Relaxed structures: LaGaO3

In LaGaO3, one Ga atom in 6 was replaced by Si or Zn. All runs used one cell of 30 atoms, in which the atoms and the lattice relaxed.

Si substituting for Ga in LaGaO3 (R-3c), 1 in 6, relaxed in PBE (Quantum ESPRESSO):
{"group": "P-1", "cell": {"a": 5.556, "b": 5.563, "c": 13.585, "alpha": 89.72, "beta": 89.91, "gamma": 60.38}, "sites": [["Ga", "1e", 0.5, 0.5, 0], ["Ga", "2i", 0.1633, 0.1691, 0.3341], ["Ga", "2i", 0.1656, 0.1686, 0.8327], ["La", "2i", 0.1612, 0.1708, 0.5829], ["La", "2i", 0.178, 0.156, 0.0833], ["La", "2i", 0.4928, 0.5086, 0.2515], ["O", "2i", 0.0281, 0.5312, 0.2688], ["O", "2i", 0.0819, 0.9236, 0.7446], ["O", "2i", 0.1648, 0.6285, 0.5636], ["O", "2i", 0.1988, 0.6968, 0.1002], ["O", "2i", 0.2492, 0.419, 0.9155], ["O", "2i", 0.3239, 0.7857, 0.411], ["O", "2i", 0.3641, 0.8647, 0.9314], ["O", "2i", 0.4159, 0.2769, 0.4241], ["O", "2i", 0.4714, 0.9692, 0.2393], ["Si", "1h", 0.5, 0.5, 0.5]]}

Zn substituting for Ga in LaGaO3 (R-3c), 1 in 6, spin-polarized, relaxed in PBE (Quantum ESPRESSO):
{"group": "P-3", "cell": {"a": 5.617, "c": 13.457}, "sites": [["Ga", "1b", 0, 0, 0.5], ["Ga", "2d", "1/3", "2/3", 0.3339], ["Ga", "2d", "1/3", "2/3", 0.831], ["La", "2c", 0, 0, 0.2478], ["La", "2d", "1/3", "2/3", 0.0802], ["La", "2d", "1/3", "2/3", 0.5827], ["O", "6g", 0.0004, 0.5695, 0.7484], ["O", "6g", 0.0985, 0.7647, 0.4172], ["O", "6g", 0.0989, 0.3402, 0.9147], ["Zn", "1a", 0, 0, 0]]}
